Relaxed structures: NbSnS4

Sheets with different numbers of (100) layers were taken from layered NbSnS4, stacked as in the bulk. Indices refer to the conventional cell of the ordered crystal (C2/m). On the hexagonal axes of the simpler crystal in which Nb and Sn aren't told apart, (100) is of the type {0001}. Each sheet stands free in vacuum, and its atoms and in-plane lattice relaxed.

NbSnS4 (C2/m), relaxed in r2SCAN+D3(BJ) (VASP):
{"group": "C2/m", "cell": {"a": 13.109, "b": 3.533, "c": 6.435, "beta": 118.94}, "sites": [["Nb", "2d", 0, 0.5, 0.5], ["S", "4i", 0.1243, 0, 0.7821], ["S", "4i", 0.1244, 0.5, 0.3099], ["Sn", "2a", 0, 0, 0]]}

A sheet of NbSnS4 (C2/m), 1 layer, relaxed in r2SCAN+D3(BJ) (VASP):
6
Lattice="6.4288 0 0 0 3.5248 0 0 0 15.8985" pbc="T T F"
S 2.186 0 6.516
S 5.233 1.762 6.514
Sn 0 0 7.949
Nb 3.214 1.762 7.949
S 4.242 0 9.382
S 1.196 1.762 9.385

A sheet of NbSnS4 (C2/m), 1 layer, relaxed in rev-vdW-DF2 (VASP):
6
Lattice="6.4645 0 0 0 3.521 0 0 0 15.8985" pbc="T T F"
S 2.215 0 6.505
S 5.235 1.76 6.492
Sn 0 0 7.949
Nb 3.232 1.76 7.949
S 4.25 0 9.394
S 1.23 1.76 9.406

A sheet of NbSnS4 (C2/m), 2 layers, relaxed in r2SCAN+D3(BJ) (VASP):
12
Lattice="6.4351 0 0 0 3.5322 0 0 0 21.5398" pbc="T T F"
S 5.171 1.766 6.421
S 2.226 0 6.481
Sn 6.422 0 7.742
Nb 3.168 1.766 8.018
S 4.279 0 9.327
S 1.14 1.766 9.285
S 5.405 1.766 12.213
S 2.109 0 12.255
Nb 0.082 0 13.522
Sn 3.263 1.766 13.798
S 4.513 0 15.119
S 1.023 1.766 15.059

A sheet of NbSnS4 (C2/m), 2 layers, relaxed in rev-vdW-DF2 (VASP):
12
Lattice="6.4791 0 0 0 3.5342 0 0 0 21.5398" pbc="T T F"
S 5.163 1.767 6.431
S 2.283 0 6.513
Sn 6.476 0 7.731
Nb 3.193 1.767 8.085
S 1.17 1.767 9.337
S 4.311 0 9.381
S 2.102 0 12.203
S 5.44 1.767 12.159
Nb 0.079 0 13.454
Sn 3.275 1.767 13.809
S 0.989 1.767 15.027
S 4.588 0 15.108
